Relaxed structures: MgGa2S2Se2

Biaxial strain was applied to MgGa2S2Se2 in the (001) plane. Positive strain is tensile. Indices refer to the conventional cell of the ordered crystal (C2). On the tetragonal axes of the simpler crystal in which S and Se aren't told apart, (001) is of the type {110}. The atoms and the rest of the lattice relaxed, so that the only stress is the imposed one.

MgGa2S2Se2 (C2), +0.75% biaxial strain in the (001) plane, relaxed in PBEsol (VASP):
{"group": "C2", "cell": {"a": 7.891, "b": 10.478, "c": 5.524, "beta": 133.91}, "sites": [["Ga", "2a", 0, 0.997, 0], ["Ga", "2b", 0, 0.752, 0.5], ["Mg", "2b", 0, 0.2603, 0.5], ["S", "4c", 0.2298, 0.883, 0.4926], ["Se", "4c", 0.2271, 0.6123, 0.982]]}

MgGa2S2Se2 (C2), +1.5% biaxial strain in the (001) plane, relaxed in PBEsol (VASP):
{"group": "C2", "cell": {"a": 7.922, "b": 10.556, "c": 5.523, "beta": 134.0}, "sites": [["Ga", "2a", 0, 0.0026, 0], ["Ga", "2b", 0, 0.2478, 0.5], ["Mg", "2b", 0, 0.7384, 0.5], ["S", "4c", 0.229, 0.1181, 0.9658], ["Se", "4c", 0.2294, 0.3875, 0.4756]]}

MgGa2S2Se2 (C2), +2.25% biaxial strain in the (001) plane, relaxed in PBEsol (VASP):
{"group": "C2", "cell": {"a": 7.884, "b": 10.634, "c": 5.523, "beta": 133.56}, "sites": [["Ga", "2a", 0, 0.0023, 0], ["Ga", "2b", 0, 0.2477, 0.5], ["Mg", "2b", 0, 0.7373, 0.5], ["S", "4c", 0.2281, 0.1192, 0.9647], ["Se", "4c", 0.2318, 0.3872, 0.4793]]}

MgGa2S2Se2 (C2), +2.25% biaxial strain in the (001) plane, other dimensions held, relaxed in PBEsol (VASP):
{"group": "C2", "cell": {"a": 8.007, "b": 10.634, "c": 5.586, "beta": 134.23}, "sites": [["Ga", "2a", 0, 0.003, 0], ["Ga", "2b", 0, 0.2475, 0.5], ["Mg", "2b", 0, 0.7391, 0.5], ["S", "4c", 0.2259, 0.1192, 0.966], ["Se", "4c", 0.2316, 0.386, 0.4819]]}
